LiZnPtSn (F-43m)

This crystal was built from LiMgPtSn (F-43m) by replacing Mg by Zn.

VASP relaxed the cell in PBEsol, with PBE PAW potentials (Li_sv, Zn, Sn_d, Pt), a 520 eV cutoff, Gaussian smearing of 0.1 eV. A copy was also relaxed with the machine-learned potential PET-OMAD-S.

Computing times, on virtual CPUs of a shared Intel Xeon server
Method | k-points | One run
PBEsol (VASP) | 11×11×11 | not given
r2SCAN (GPAW) | 11×11×11 | 2 min on 2 CPUs
PET-OMAD-S | n/a | under 1 s on 1 CPU
One run is the wall time to compute the 4-atom cell from scratch, at fixed geometry with those k-points, plus any analysis of its bands, orbitals and charges, which differs between methods.

The thermal expansion is from quasi-harmonic theory to first order, for the perfect crystal. Against 85 measured crystals, PBEsol's mean coefficient was typically 8% off in insulators and 12% in metals, mostly too low, and one time in ten a quarter off or more. The phonons were computed in supercells, with k-meshes of their own and a smearing of 0.3 eV. The learned potential's expansion is only a rough guide: typically 10% off PBEsol's, and at times a third or more. A metal's electrons add a small part, which the learned potential leaves out. The heat capacity is that of harmonic phonons and any free electrons at the static lattice, with the work of expansion. Against 97 measured crystals, PBEsol's heat capacity was typically 1.5% off, and one time in ten 5% or more.

data_LiZnPtSn
_symmetry_space_group_name_H-M 'F-43m'
_symmetry_Int_Tables_number 216
_cell_length_a 6.301
_cell_length_b 6.301
_cell_length_c 6.301
_cell_angle_alpha 90
_cell_angle_beta 90
_cell_angle_gamma 90
loop_
_atom_site_label
_atom_site_fract_x
_atom_site_fract_y
_atom_site_fract_z
Li1 0.25 0.25 0.25
Zn1 0 0 0.5
Sn1 0 0 0
Pt1 0.25 0.25 0.75

Formation energy (eV/atom): PBEsol gives −0.532, PET-OMAD-S gives −0.537
Volume per atom (Å³): PBEsol gives 15.64, PET-OMAD-S gives 15.54
Mean linear thermal expansion coefficient at 300 K (10⁻⁶/K): PBEsol gives 15.7, PET-OMAD-S gives 16.5
Heat capacity at constant pressure at 300 K (J/(K·mol of atoms)): PBEsol gives 24.1, PET-OMAD-S gives 24.0

It has no band gap in PBEsol.

At 0 K, PBEsol finds no imaginary vibration at the zone centre.